Computed properties of LiPd2Ni9 (P-3m1)

This crystal was derived from PdCu3 (Pm-3m) by replacing 33.3% of the Pd by Li in an ordered pattern, then replacing Cu by Ni.

Structure relaxed by r2SCAN in our DFT code. Relaxed separately: PBEsol (our DFT code) and the machine-learned potential PET-OMat-S.

Computing times, on virtual CPUs of a shared AMD EPYC server
Method | k-points | One run
r2SCAN (our DFT code) | 8×8×5 | 1.9 min on 1 CPU
PBEsol (our DFT code) | 8×8×5 | 63 s on 1 CPU
r2SCAN+SOC (VASP) | 8×8×5 | not given
r2SCAN+rVV10 (our DFT code) | 8×8×5 | 80 s on 1 CPU
PET-OMat-S | n/a | under 1 s on 1 CPU
PBEsol+DMFT (w2dynamics) | 8×8×6 | not given
One run is the wall time to compute the 12-atom cell from scratch, at fixed geometry with those k-points, plus any analysis of its bands, orbitals and charges, which differs between methods. DMFT's k-points and times are for primitive cells, which can have fewer atoms, and one run covers its bands and all the iterations of its loop.

r2SCAN tends to overstate a metal's moments. The density of states is a broadened average over interpolated bands, and can be 20% or more from the value at the Fermi level itself. Bulk LiPd2Ni9 was computed with parallel spins. At its relaxed geometry under PBEsol, one antiparallel start ends about 25 meV per magnetic atom higher, and no other order was tried. That test may not hold for r2SCAN, which finds much larger moments.

The crystal is trigonal (P-3m1). Its primitive cell in fractional coordinates:
a, b, c = 5.047, 5.047, 6.218 Å; α, β, γ = 90°, 90°, 60°
Ni 0 0.5 0
Ni 0.331 0.8345 0.33
Ni 0.669 0.1655 0.67
Ni 0.5 0 0
Ni 0.8345 0.331 0.33
Ni 0.1655 0.669 0.67
Ni 0.1655 0.1655 0.67
Ni 0.5 0.5 0
Ni 0.8345 0.8345 0.33
Li 0 0 0
Pd 0.3333 0.3333 0.3274
Pd 0.6667 0.6667 0.6726

Property | r2SCAN | PBEsol | PET-OMat-S
Formation energy (eV/atom) | 0.029 | 0.028 | 0.009
Spin moment per atom (μB) | 0.57 | 0.49 | n/a
Volume per atom (Å³) | 11.43 | 11.20 | 11.63
Bulk modulus (GPa) | n/a | 194 | 170
Density of states within 0.4 eV of E_F (states/eV per atom) | 0.87 | 1.34 | n/a

It has no band gap in r2SCAN, and the states at the Fermi level are mainly Ni d. Dynamical mean-field theory (PBEsol+DMFT in w2dynamics; U = 8.5 eV and J = 0.93 eV on Ni d; U = 5.1 eV and J = 0.7 eV on Pd d) describes the paramagnet at 600 K. Such results depend on U and J. The paramagnet is a Fermi liquid. It has a mass enhancement of 2.6 and no large unscreened d moment.

At 0 K, r2SCAN finds no imaginary vibration at the zone centre. In r2SCAN it is unstable against its elements.